In2PSb (C2)

The starting structure is that of InP (F-43m), with 1/2 of the P replaced by Sb in one ordered arrangement.

HSE06: hybrid DFT (our DFT code), gave the structure
r2SCAN: meta-GGA DFT (our DFT code), relaxed for itself
r2SCAN+D3(BJ)-ATM+SOC: meta-GGA DFT (our DFT code), at the HSE06 geometry

Computing times, on virtual CPUs of a shared AMD EPYC server
Method | k-points | One run
HSE06 (our DFT code) | 4×4×3 | 60 s on 4 CPUs
HSE06 (VASP) | 3×3×2 | not given
r2SCAN (our DFT code) | 4×4×3 | 1.7 min on 1 CPU
r2SCAN+D3(BJ)-ATM+SOC (our DFT code) | 4×4×3 | 2 min on 2 CPUs
HSEsol (VASP) | 3×3×2 | not given
One run is the wall time to compute the 12-atom cell from scratch, at fixed geometry with those k-points, plus any analysis of its bands, orbitals and charges, which differs between methods. Semilocal runs correct the energies, forces and stresses of HSE06 (VASP) for a coarse k-mesh, and a single run's time leaves them out.

The formation energy's elemental references include orthorhombic P.

The crystal is monoclinic, C2 (No. 5), with a = 13.851 Å, b = 6.208 Å, c = 8.814 Å, β = 108.3°. Its sites are P 2a (0, 0.753, 0), 4c (0.3308, 0.751, 0.151); In 4c (0.0106, 0.001, 0.773), 4c (0.1652, 0.525, 0.071), 4c (0.1679, 0.472, 0.602); Sb 4c (0.1654, 0.250, 0.324), 2b (0, 0.749, 1/2).

Method | Band gap (eV) | Formation energy (eV/atom) | Volume per atom (Å³)
HSE06 | 0.57 | −0.245 | 29.99
r2SCAN | 0.29 | −0.275 | 30.10
r2SCAN+D3(BJ)-ATM+SOC | 0.21 | n/a | n/a

In HSE06 the gap is direct; the valence edge is mainly Sb p; the conduction edge is mainly In s, Sb s and P s. The machine-learned potential PET-OMat-S+D3(BJ) disagrees on the formation energy, giving −0.082 eV/atom. PBEsol in our DFT code disagrees on the formation energy, giving −0.111 eV/atom.

At 0 K, PBEsol in our DFT code finds no imaginary vibration at the zone centre.